Relaxed structures: FeN

In FeN, every Fe atom was replaced by V, Mn or Mo. Each began in the structure of FeN, and the atoms and the lattice relaxed within its symmetry.

FeN (P63/mmc), spin-polarized, unstable to distortion according to a learned potential, relaxed in PBE (VASP):
{"group": "P6_3/mmc", "cell": {"a": 2.734, "c": 4.995}, "sites": [["Fe", "2a", 0, 0, 0], ["N", "2d", "1/3", "2/3", 0.75]]}

VN (P63/mmc), relaxed in PBE (VASP):
{"group": "P6_3/mmc", "cell": {"a": 2.754, "c": 5.302}, "sites": [["N", "2d", "1/3", "2/3", 0.75], ["V", "2a", 0, 0, 0]]}

MnN (P63/mmc), spin-polarized, not the ground state, relaxed in PBE (VASP):
{"group": "P6_3/mmc", "cell": {"a": 2.799, "c": 4.957}, "sites": [["Mn", "2a", 0, 0, 0], ["N", "2d", "1/3", "2/3", 0.75]]}

VN (P63/mmc), held on the lattice of FeN, relaxed in PBE (VASP):
{"group": "P6_3/mmc", "cell": {"a": 2.734, "c": 4.995}, "sites": [["N", "2d", "1/3", "2/3", 0.75], ["V", "2a", 0, 0, 0]]}
